Computed properties of Pd4Sb4TeSe3 (R3)

Pd4Sb4TeSe3 was built from PdSbSe (P213) by replacing 25% of the Se by Te in an ordered pattern.

How was it computed?
The geometry is from r2SCAN (VASP, 450 eV cutoff) under symmetry constraints. Values from PBEsol (VASP) and the machine-learned potential PET-MAD-S 1.6 follow a separate relaxation.

Computing times, on virtual CPUs of a shared server
Method | k-points | One run
r2SCAN (VASP) | 5×5×5 | 3.3 min on 2 CPUs
PBEsol (VASP) | 5×5×5 | 2.5 min on 1 CPU
PET-MAD-S 1.6 | n/a | under 1 s on 1 CPU
One run is the wall time to compute the 12-atom cell from scratch, at fixed geometry with those k-points, plus any analysis of its bands, orbitals and charges, which differs between methods.

The density of states is a broadened average over interpolated bands, and can be 20% or more from the value at the Fermi level itself.

Where are the atoms?
The crystal is trigonal (R3). Its primitive cell in fractional coordinates:
a, b, c = 6.449, 6.449, 6.449 Å; α, β, γ = 90.1°, 90.1°, 90.1°
Te 0.3732 0.3732 0.3732
Se 0.1322 0.6313 0.8686
Se 0.8686 0.1322 0.6313
Se 0.6313 0.8686 0.1322
Pd 0.7527 0.2486 0.2487
Pd 0.2486 0.2487 0.7527
Pd 0.2487 0.7527 0.2486
Pd 0.7514 0.7514 0.7514
Sb 0.8706 0.6317 0.3713
Sb 0.3713 0.8706 0.6317
Sb 0.1196 0.1196 0.1196
Sb 0.6317 0.3713 0.8706

What is known of its stability?
At 0 K, PET-MAD-S 1.6 finds no imaginary vibration at the zone centre. Its r2SCAN energy of mixing from PdSbSe and PdSbTe in the P213 structure is +10 meV/atom.

What does the calculation predict?
Property | r2SCAN | PBEsol | PET-MAD-S 1.6
Formation energy (eV/atom) | −0.424 | −0.426 | −0.413
Volume per atom (Å³) | 22.35 | 21.56 | 22.42
Bulk modulus (GPa) | n/a | n/a | 79
Density of states within 0.4 eV of E_F (states/eV per atom) | 0.40 | 0.41 | n/a

It has no band gap in r2SCAN.